Relaxed structures: TiAgAu

In TiAgAu, every Ti atom was replaced by Sc or Zr. Each began in the structure of TiAgAu, and the atoms and the lattice relaxed within its symmetry.

TiAgAu (I4mm), spin-polarized, relaxed in AM05 (VASP):
{"group": "I4mm", "cell": {"a": 3.394, "c": 8.513}, "sites": [["Ag", "2a", 0, 0, 0.3329], ["Au", "2a", 0, 0, 0.6643], ["Ti", "2a", 0, 0, 0.0028]]}

TiAgAu (I4mm), spin-polarized, relaxed in BEEF-vdW (VASP):
{"group": "I4mm", "cell": {"a": 3.464, "c": 8.821}, "sites": [["Ag", "2a", 0, 0, 0.3342], ["Au", "2a", 0, 0, 0.6627], ["Ti", "2a", 0, 0, 0.0031]]}

ScAgAu (I4mm), relaxed in AM05 (VASP):
{"group": "I4mm", "cell": {"a": 3.505, "c": 8.73}, "sites": [["Ag", "2a", 0, 0, 0.333], ["Au", "2a", 0, 0, 0.6628], ["Sc", "2a", 0, 0, 0.0043]]}

ZrAgAu (I4mm), relaxed in BEEF-vdW (VASP):
{"group": "I4mm", "cell": {"a": 3.6, "c": 9.028}, "sites": [["Ag", "2a", 0, 0, 0.3298], ["Au", "2a", 0, 0, 0.6679], ["Zr", "2a", 0, 0, 0.0023]]}

ZrAgAu (I4mm), held on the lattice of TiAgAu, relaxed in r2SCAN (our DFT code):
{"group": "I4mm", "cell": {"a": 3.416, "c": 8.679}, "sites": [["Ag", "2a", 0, 0, 0.3284], ["Au", "2a", 0, 0, 0.6701], ["Zr", "2a", 0, 0, 0.0015]]}

ZrAgAu (I4mm), held on the lattice of TiAgAu, relaxed in PBEsol (our DFT code):
{"group": "I4mm", "cell": {"a": 3.4, "c": 8.519}, "sites": [["Ag", "2a", 0, 0, 0.3288], ["Au", "2a", 0, 0, 0.6698], ["Zr", "2a", 0, 0, 0.0013]]}

ZrAgAu (I4mm), held on the lattice of TiAgAu, relaxed in AM05 (VASP):
{"group": "I4mm", "cell": {"a": 3.394, "c": 8.515}, "sites": [["Ag", "2a", 0, 0, 0.3287], ["Au", "2a", 0, 0, 0.67], ["Zr", "2a", 0, 0, 0.0013]]}

ZrAgAu (I4mm), held on the lattice of TiAgAu, relaxed in BEEF-vdW (VASP):
{"group": "I4mm", "cell": {"a": 3.465, "c": 8.814}, "sites": [["Ag", "2a", 0, 0, 0.3293], ["Au", "2a", 0, 0, 0.6693], ["Zr", "2a", 0, 0, 0.0014]]}

ZrAgAu (I4mm), held on the lattice of TiAgAu, relaxed in HSE06 (our DFT code):
{"group": "I4mm", "cell": {"a": 3.42, "c": 8.773}, "sites": [["Ag", "2a", 0, 0, 0.3281], ["Au", "2a", 0, 0, 0.67], ["Zr", "2a", 0, 0, 0.0018]]}
